Triclinic Ga2SnSi3O11 from first principles

Ga2SnSi3O11 was derived from Al2Si4O11 (P-1) by replacing 25% of the Si by Sn in an ordered pattern, then replacing Al by Ga.

Method
r2SCAN+D3(BJ): meta-GGA DFT (VASP), gave the structure
HSE06+D3(BJ): hybrid DFT (VASP), at the r2SCAN+D3(BJ) geometry

Computing times, on virtual CPUs of a shared AMD EPYC server
Method | k-points | One run
r2SCAN+D3(BJ) (VASP) | 5×4×2 | 4.4 min on 4 CPUs
mBJ (VASP) | 5×4×2 | 8.2 min on 2 CPUs
TASK (VASP) | 5×4×2 | 23 min on 2 CPUs
HSE06+D3(BJ) (VASP) | 3×3×1 | 2.7 min on 16 CPUs
One run is the wall time to compute the 17-atom cell from scratch, at fixed geometry with those k-points, plus any analysis of its bands, orbitals and charges, which differs between methods.

Structure
The crystal is triclinic (P1). Its primitive cell in POSCAR format:
Ga2SnSi3O11
1.0
5.2559 -0.0359 -0.0639
2.4851 4.6785 -0.0058
1.5898 -0.1174 9.2634
O Ga Sn Si
11 2 1 3
Direct
0.0779 0.9047 0.0346
0.0623 0.3091 0.3611
0.9236 0.8205 0.6142
0.0577 0.4915 0.8773
0.8263 0.5046 0.1267
0.3609 0.1311 0.6139
0.5727 0.8161 0.3614
0.5822 0.5783 0.6795
0.5545 0.331 0.349
0.4501 0.1155 0.1274
0.549 0.975 0.8616
0.1639 0.1907 0.0057
0.7989 0.8216 0.0057
0.2528 0.5073 0.6844
0.7536 0.4904 0.3007
0.4083 0.1422 0.3037
0.6051 0.8704 0.6932

Properties
Property | r2SCAN+D3(BJ) | HSE06+D3(BJ)
Band gap (eV) | 3.06 | 4.25
Formation energy (eV/atom) | −2.447 | n/a
Volume per atom (Å³) | 13.48 | n/a
Harmonic-mean electron mass (m_e) | 0.586 | n/a

In r2SCAN+D3(BJ) the gap is indirect; the valence edge is mainly O p; the conduction edge is mainly Sn s, O p and O s. mBJ in the program VASP disagrees on the harmonic-mean electron mass, giving 0.866 m_e. The hybrid M08-SO in the program VASP has no result, as it failed a test of convergence.

Stability
At 0 K, the machine-learned potential MACE-MPA-0+D3(BJ) finds a vibration that is very soft or unstable.